Relaxed structures: In6Te7

In In6Te7 at 6 GPa, every Te atom was replaced by S or Se. Each began in the structure of In6Te7, and the atoms and the lattice relaxed at 6 GPa within its symmetry.

In6Te7 (P21/m), at 6 GPa, relaxed in revPBE+D3(BJ) (CP2K):
{"group": "P2_1/m", "cell": {"a": 9.572, "b": 4.156, "c": 17.758, "beta": 101.45}, "sites": [["In", "2e", 0.0121, 0.75, 0.606], ["In", "2e", 0.0555, 0.75, 0.1046], ["In", "2e", 0.1514, 0.25, 0.8009], ["In", "2e", 0.3245, 0.75, 0.4675], ["In", "2e", 0.3582, 0.25, 0.0474], ["In", "2e", 0.4674, 0.75, 0.2634], ["Te", "2e", 0.1195, 0.75, 0.3225], ["Te", "2e", 0.1625, 0.75, 0.9658], ["Te", "2e", 0.1815, 0.25, 0.5405], ["Te", "2e", 0.24, 0.25, 0.1849], ["Te", "2e", 0.2734, 0.75, 0.7233], ["Te", "2e", 0.445, 0.25, 0.8969], ["Te", "2e", 0.4626, 0.25, 0.3942]]}

In6S7 (P21/m), at 6 GPa, relaxed in PBEsol (VASP):
{"group": "P2_1/m", "cell": {"a": 8.824, "b": 3.77, "c": 16.284, "beta": 101.49}, "sites": [["In", "2e", 0.0209, 0.75, 0.6085], ["In", "2e", 0.0521, 0.75, 0.116], ["In", "2e", 0.1848, 0.25, 0.8029], ["In", "2e", 0.325, 0.75, 0.4678], ["In", "2e", 0.3544, 0.25, 0.0464], ["In", "2e", 0.4532, 0.75, 0.2686], ["S", "2e", 0.1176, 0.75, 0.3333], ["S", "2e", 0.1598, 0.75, 0.9837], ["S", "2e", 0.1706, 0.25, 0.5326], ["S", "2e", 0.2362, 0.25, 0.1781], ["S", "2e", 0.267, 0.75, 0.7197], ["S", "2e", 0.4487, 0.25, 0.9046], ["S", "2e", 0.4628, 0.25, 0.4033]]}

In6S7 (P21/m), at 6 GPa, relaxed in revPBE+D3(BJ) (CP2K):
{"group": "P2_1/m", "cell": {"a": 8.861, "b": 3.771, "c": 16.219, "beta": 101.53}, "sites": [["In", "2e", 0.0179, 0.75, 0.6093], ["In", "2e", 0.0553, 0.75, 0.1172], ["In", "2e", 0.1844, 0.25, 0.8042], ["In", "2e", 0.3242, 0.75, 0.4692], ["In", "2e", 0.3542, 0.25, 0.0465], ["In", "2e", 0.4592, 0.75, 0.2699], ["S", "2e", 0.1201, 0.75, 0.3322], ["S", "2e", 0.1599, 0.75, 0.9829], ["S", "2e", 0.1712, 0.25, 0.5341], ["S", "2e", 0.2392, 0.25, 0.18], ["S", "2e", 0.2659, 0.75, 0.7191], ["S", "2e", 0.4489, 0.25, 0.9042], ["S", "2e", 0.4612, 0.25, 0.403]]}

In6Se7 (P21/m), at 6 GPa, relaxed in PBEsol (VASP):
{"group": "P2_1/m", "cell": {"a": 9.117, "b": 3.922, "c": 16.798, "beta": 101.32}, "sites": [["In", "2e", 0.0172, 0.75, 0.6077], ["In", "2e", 0.0524, 0.75, 0.1123], ["In", "2e", 0.1714, 0.25, 0.8017], ["In", "2e", 0.3256, 0.75, 0.4661], ["In", "2e", 0.3569, 0.25, 0.0474], ["In", "2e", 0.459, 0.75, 0.2654], ["Se", "2e", 0.1181, 0.75, 0.328], ["Se", "2e", 0.1612, 0.75, 0.9781], ["Se", "2e", 0.1749, 0.25, 0.5349], ["Se", "2e", 0.2378, 0.25, 0.1818], ["Se", "2e", 0.2693, 0.75, 0.7207], ["Se", "2e", 0.4463, 0.25, 0.9013], ["Se", "2e", 0.4657, 0.25, 0.3994]]}

In6Se7 (P21/m), at 6 GPa, relaxed in revPBE+D3(BJ) (CP2K):
{"group": "P2_1/m", "cell": {"a": 9.142, "b": 3.919, "c": 16.784, "beta": 101.42}, "sites": [["In", "2e", 0.0159, 0.75, 0.6072], ["In", "2e", 0.0539, 0.75, 0.1113], ["In", "2e", 0.1681, 0.25, 0.8013], ["In", "2e", 0.3255, 0.75, 0.4662], ["In", "2e", 0.3581, 0.25, 0.048], ["In", "2e", 0.4626, 0.75, 0.2652], ["Se", "2e", 0.1185, 0.75, 0.3272], ["Se", "2e", 0.1623, 0.75, 0.9764], ["Se", "2e", 0.1768, 0.25, 0.5363], ["Se", "2e", 0.2391, 0.25, 0.1828], ["Se", "2e", 0.2693, 0.75, 0.7204], ["Se", "2e", 0.4453, 0.25, 0.9007], ["Se", "2e", 0.4657, 0.25, 0.3988]]}
